Relaxed structures: LaPd5Ag2

Films of LaPd5Ag2 with (100) faces were cut to different thicknesses. Each has the bulk's composition, and bare surfaces. Indices refer to the conventional cell of the ordered crystal (I4/mmm). On the tetragonal axes of the simpler crystal in which Pd and La aren't told apart, (100) is of the type {110}. The in-plane lattice was held at the bulk's, and all atoms relaxed.

LaPd5Ag2 (I4/mmm), relaxed in PBEsol:
{"group": "I4/mmm", "cell": {"a": 4.156, "c": 15.504}, "sites": [["Ag", "4e", 0, 0, 0.2507], ["La", "2a", 0, 0, 0], ["Pd", "2b", 0, 0, 0.5], ["Pd", "8g", 0, 0.5, 0.1306]]}

The (100) surface of LaPd5Ag2 (I4/mmm), 4.2 Å film, relaxed in r2SCAN:
16
Lattice="4.2172 0.0005 0 -0.002 15.58 0 0 0 15.0766" pbc="T T F"
La 2.108 7.789 6.036
Pd 0 5.619 6.354
Pd -0.001 9.96 6.354
Ag 2.109 3.724 6.481
Ag 2.108 11.855 6.481
Pd 0 1.87 6.931
Pd -0.001 13.708 6.931
Pd 2.109 -0.001 7.07
Pd 0 7.789 8.007
Pd 2.109 5.918 8.146
Pd 2.108 9.661 8.146
Ag 0 4.065 8.596
Ag -0.001 11.514 8.596
Pd 2.109 2.17 8.722
Pd 2.108 13.409 8.722
La 0.001 -0.001 9.041

The (100) surface of LaPd5Ag2 (I4/mmm), 4.2 Å film, relaxed in PBEsol:
16
Lattice="4.1561 0.0005 0 -0.002 15.504 0 0 0 15.0766" pbc="T T F"
La 2.078 7.752 6.031
Pd 0 5.608 6.379
Pd -0.001 9.894 6.379
Ag 2.078 3.726 6.506
Ag 2.077 11.777 6.506
Pd 0 1.845 6.921
Pd -0.001 13.658 6.921
Pd 2.079 -0.001 7.055
Pd 0 7.751 8.022
Pd 2.078 5.906 8.156
Pd 2.078 9.597 8.156
Ag 0 4.024 8.57
Ag -0.001 11.478 8.57
Pd 2.078 2.142 8.698
Pd 2.077 13.361 8.698
La 0.001 -0.001 9.046

The (100) surface of LaPd5Ag2 (I4/mmm), 6.2 Å film, relaxed in r2SCAN:
24
Lattice="4.2172 0.0005 0 -0.002 15.58 0 0 0 17.1517" pbc="T T F"
La 2.109 7.789 6.408
Pd 2.11 -0.001 6.546
Pd 0.001 1.958 6.517
Ag 2.109 3.827 6.459
Ag 2.108 11.752 6.459
Pd -0.001 13.62 6.517
Pd 0 5.752 6.718
Pd 0 9.826 6.718
La 0.001 -0.001 8.576
Pd 2.109 2.026 8.576
Ag 0.001 3.775 8.576
Pd 2.109 5.77 8.576
Pd 0 7.789 8.576
Pd 2.108 9.809 8.576
Ag -0.001 11.802 8.576
Pd 2.108 13.552 8.576
Pd 0 5.752 10.434
Pd 0 9.826 10.434
Pd 2.11 -0.001 10.606
Pd 0.001 1.958 10.634
Pd -0.001 13.62 10.634
Ag 2.109 3.827 10.693
La 2.109 7.789 10.743
Ag 2.108 11.752 10.693

The (100) surface of LaPd5Ag2 (I4/mmm), 6.2 Å film, relaxed in PBEsol:
24
Lattice="4.1561 0.0005 0 -0.002 15.504 0 0 0 17.1517" pbc="T T F"
La 2.078 7.751 6.413
Ag 2.079 3.825 6.497
Ag 2.078 11.677 6.497
Pd 2.079 -0.001 6.565
Pd 0.001 1.936 6.561
Pd -0.001 13.566 6.561
Pd 0 5.735 6.73
Pd 0 9.767 6.73
La 0.001 -0.001 8.576
Pd 2.079 2.014 8.576
Ag 0 3.774 8.576
Pd 2.078 5.752 8.576
Pd 0 7.751 8.576
Pd 2.078 9.751 8.576
Ag -0.001 11.728 8.576
Pd 2.077 13.488 8.576
Pd 0 5.735 10.422
Pd 0 9.767 10.422
Pd 2.079 -0.001 10.586
Pd 0.001 1.936 10.591
Pd -0.001 13.566 10.591
Ag 2.079 3.825 10.655
La 2.078 7.751 10.739
Ag 2.078 11.677 10.655

The (100) surface of LaPd5Ag2 (I4/mmm), 8.3 Å film, relaxed in r2SCAN:
32
Lattice="4.2172 0.0005 0 -0.002 15.58 0 0 0 19.2269" pbc="T T F"
La 2.109 7.789 6.289
Ag 2.109 3.762 6.474
Ag 2.108 11.816 6.474
Pd 2.11 -0.001 6.621
Pd 0.001 1.943 6.574
Pd 0 5.715 6.6
Pd 0 9.863 6.6
Pd -0.001 13.635 6.574
Pd 0 7.789 8.4
Pd 2.109 5.77 8.454
Pd 2.109 9.808 8.454
La 0.001 -0.001 8.599
Ag 0.001 3.834 8.57
Ag 0 11.743 8.57
Pd 2.11 2.02 8.678
Pd 2.108 13.558 8.678
Pd 0 5.767 10.549
Pd 0 9.81 10.549
La 2.109 7.789 10.628
Ag 2.109 3.953 10.657
Ag 2.108 11.625 10.657
Pd 2.11 -0.001 10.827
Pd 0.001 2.018 10.773
Pd -0.001 13.559 10.773
Pd 2.11 2.073 12.627
Pd 0 7.789 12.606
Pd 2.108 13.505 12.627
Pd 2.109 5.845 12.653
Pd 2.109 9.733 12.653
Ag 0.001 4.026 12.753
Ag 0 11.552 12.753
La 0.001 -0.001 12.938

The (100) surface of LaPd5Ag2 (I4/mmm), 8.3 Å film, relaxed in PBEsol:
32
Lattice="4.1561 0.0005 0 -0.002 15.504 0 0 0 19.2269" pbc="T T F"
La 2.078 7.751 6.315
Ag 2.079 3.76 6.523
Ag 2.078 11.742 6.524
Pd 0.001 1.923 6.62
Pd 0 5.692 6.636
Pd 0 9.81 6.636
Pd -0.001 13.578 6.621
Pd 2.079 -0.001 6.655
Pd 0 7.751 8.417
Pd 2.079 5.746 8.48
Pd 2.078 9.756 8.48
La 0.001 -0.001 8.627
Ag 0.001 3.818 8.584
Ag 0 11.684 8.584
Pd 2.079 2.006 8.683
Pd 2.078 13.496 8.683
Pd 0 5.743 10.544
Pd 0 9.758 10.544
Ag 2.079 3.932 10.643
La 2.078 7.751 10.6
Ag 2.078 11.57 10.643
Pd 0.001 2.003 10.747
Pd -0.001 13.498 10.747
Pd 2.079 -0.001 10.81
Pd 2.079 2.058 12.591
Pd 2.078 5.826 12.606
Pd 0 7.751 12.572
Pd 2.078 9.676 12.606
Pd 2.078 13.444 12.591
Ag 0.001 3.99 12.703
Ag 0 11.511 12.703
La 0.001 -0.001 12.912

The (100) surface of LaPd5Ag2 (I4/mmm), 10.4 Å film, relaxed in r2SCAN:
40
Lattice="4.2172 0.0005 0 -0.002 15.58 0 0 0 21.302" pbc="T T F"
La 2.109 7.789 6.311
Ag 2.11 3.846 6.431
Ag 2.109 11.731 6.431
Pd 0.001 2.019 6.534
Pd 0 13.558 6.534
Pd 2.108 15.579 6.542
Pd 0.001 5.76 6.62
Pd 0 9.817 6.62
Pd 2.109 5.778 8.505
Pd 0 7.788 8.48
Pd 2.109 9.8 8.505
La -0.001 15.578 8.491
Pd 2.11 2.055 8.577
Ag 0.001 3.883 8.579
Ag 0 11.694 8.579
Pd 2.108 13.523 8.577
Pd 0.001 2.014 10.651
Ag 2.11 3.904 10.651
Pd 0.001 5.776 10.651
La 2.109 7.789 10.651
Pd 0 9.801 10.651
Ag 2.109 11.673 10.651
Pd 0 13.563 10.651
Pd 2.108 15.579 10.651
Pd 2.11 2.055 12.725
Ag 0.001 3.883 12.723
Ag 0 11.694 12.723
Pd 2.108 13.523 12.725
Pd 2.109 5.778 12.797
Pd 0 7.788 12.822
Pd 2.109 9.8 12.797
La -0.001 15.578 12.811
Pd 0.001 5.76 14.682
Pd 0 9.817 14.682
Pd 0.001 2.019 14.768
Pd 0 13.558 14.768
Pd 2.108 15.579 14.76
Ag 2.11 3.846 14.871
Ag 2.109 11.731 14.871
La 2.109 7.789 14.991

The (100) surface of LaPd5Ag2 (I4/mmm), 10.4 Å film, relaxed in PBEsol:
40
Lattice="4.1561 0.0005 0 -0.002 15.504 0 0 0 21.302" pbc="T T F"
La 2.079 7.751 6.353
Ag 2.079 3.838 6.502
Ag 2.078 11.664 6.502
Pd 2.079 -0.001 6.595
Pd 0.001 1.989 6.599
Pd 0 13.512 6.599
Pd 0.001 5.737 6.669
Pd 0 9.764 6.669
Pd 2.079 5.757 8.539
Pd 0 7.75 8.509
Pd 2.078 9.744 8.539
La -0.001 15.502 8.539
Pd 2.079 2.04 8.609
Ag 0.001 3.864 8.603
Ag 0 11.637 8.604
Pd 2.078 13.461 8.609
Pd 0.001 2.009 10.651
Ag 2.079 3.899 10.651
Pd 0.001 5.754 10.651
La 2.078 7.751 10.651
Pd 0 9.747 10.651
Ag 2.078 11.602 10.651
Pd 0 13.492 10.651
Pd 2.078 15.503 10.651
Pd 2.079 2.04 12.693
Ag 0.001 3.864 12.698
Ag 0 11.637 12.699
Pd 2.078 13.461 12.693
La 0.001 -0.002 12.763
Pd 2.079 5.757 12.763
Pd 0 7.75 12.793
Pd 2.078 9.744 12.763
Pd 0.001 5.737 14.633
Pd 0 9.764 14.633
Pd 0.001 1.989 14.703
Pd 0 13.511 14.703
Pd 2.077 15.503 14.707
Ag 2.079 3.838 14.8
Ag 2.078 11.663 14.8
La 2.078 7.751 14.949
